Relaxed structures: BaSrO2

Films of BaSrO2 with (110) faces were cut to different thicknesses. Each has the bulk's composition, and bare surfaces. Indices refer to the conventional cell of the ordered crystal (P4/mmm). On the cubic axes of the simpler crystal in which Sr and Ba aren't told apart, (110) is of the type {100}. The in-plane lattice was held at the bulk's, and all atoms relaxed.

The (110) surface of BaSrO2 (P4/mmm), 5.4 Å film, relaxed in PBEsol (VASP):
8
Lattice="5.3541 0 0 0 5.3601 0 0 0 15.68" pbc="T T F"
Ba 2.677 2.68 6.405
Sr 0 0 6.651
O 2.677 0 6.704
O 0 2.68 6.698
O 0 0 8.982
Sr 0 2.68 9.029
O 2.677 2.68 8.976
Ba 2.677 0 9.275

The (110) surface of BaSrO2 (P4/mmm), 8.0 Å film, relaxed in PBEsol (VASP):
12
Lattice="5.3541 0 0 0 5.3601 0 0 0 18.36" pbc="T T F"
Ba 2.677 2.68 6.403
O 2.677 0 6.536
Sr 0 0 6.685
O 0 2.68 6.719
O 0 0 9.18
Ba 2.677 0 9.18
Sr 0 2.68 9.18
O 2.677 2.68 9.18
O 0 2.68 11.641
Sr 0 0 11.675
O 2.677 0 11.824
Ba 2.677 2.68 11.957

The (110) surface of BaSrO2 (P4/mmm), 10.7 Å film, relaxed in PBEsol (VASP):
16
Lattice="5.3541 0 0 0 5.3601 0 0 0 21.0401" pbc="T T F"
Ba 2.677 2.68 6.389
O 2.677 0 6.595
Sr 0 0 6.704
O 0 2.68 6.749
O 2.677 2.68 9.036
O 0 0 9.156
Ba 2.677 0 9.211
Sr 0 2.68 9.158
Ba 2.677 2.68 11.829
Sr 0 0 11.882
O 0 2.68 11.884
O 2.677 0 12.004
O 0 0 14.291
Sr 0 2.68 14.336
O 2.677 2.68 14.445
Ba 2.677 0 14.651
